AuAg2Sb (P-3m1)

This crystal was modelled from AuAg2In (P-3m1; itself made from Ag by substitution) by replacing In by Sb.

The DFT code relaxed the cell in PBEsol, with the DFT code's soft PAW datasets, plane waves to 420 eV, Gaussian smearing of 0.1 eV. A copy was also relaxed with the machine-learned potential PET-MAD-S 1.6.

Computing times, on virtual CPUs of a shared Intel Xeon (Granite Rapids) server
Method | k-points | One run
PBEsol | 15×15×4 | 48 s on 1 CPU
r2SCAN | 15×15×4 | 39 s on 1 CPU
PET-MAD-S 1.6 | n/a | under 1 s on 1 CPU
One run is the wall time to compute the 4-atom cell from scratch, at fixed geometry with those k-points, plus any analysis of its bands, orbitals and charges, which differs between methods.

PBEsol: This metal's shear constants change too much with the k-mesh or smearing to give. The plasma energy is the unscreened one, from the bands' slopes on the Fermi surface, which was sampled on a fine grid of its own, and not on the k-mesh. It is not the plasmon's energy, which is shifted by transitions between bands. Among metals that have been measured, Drude fits to optical data mostly come within 10% of such values for simple and noble metals. They are up to about 40% lower for transition metals and their compounds, and lower still for strongly correlated ones. The mean over directions is a root mean square. Spin-orbit coupling can matter with Au: in tests on metals with 5d elements, it lowered the plasma energy by 5% typically and 17% at most. The resistivity is only the part that phonons cause in a perfect, ordered crystal, by the Boltzmann equation with harmonic phonons and no thermal expansion. In tests, half of 39 compounds measured 1.2 to 2 times PBEsol's, in part from their defects. A third measured more, carbides often several times as much, and a few somewhat less. Spin-orbit coupling is left out, and can matter with Au: in tests with Ta, W, Re, Ir and Pt, leaving it out put the resistivity 4 to 36% low. The mean over directions is the inverse of the mean conductivity, and is near a polycrystal's value.

The crystal is trigonal (P-3m1). Its primitive cell in POSCAR format:
AuAg2Sb
1.0
3.1278 0 0
-1.5639 2.7087 0
0 0 9.0677
Ag Sb Au
2 1 1
Direct
0.3333 0.6667 0.2637
0.6667 0.3333 0.7363
0 0 0
0 0 0.5

Method | Formation energy (eV/atom) | Volume per atom (Å³) | Resistivity from phonons at 300 K (mean over directions), in μΩ cm | Drude plasma energy (mean over directions), in eV
PBEsol | 0.105 | 19.21 | 13.54 | 7.74
PET-MAD-S 1.6 | 0.160 | 20.00 | n/a | n/a

It has no band gap in PBEsol.

At 0 K, PBEsol finds no imaginary vibration in a supercell of 72 atoms, though PET-MAD-S 1.6 finds a vibration that is very soft or unstable. In PBEsol it is unstable against its elements.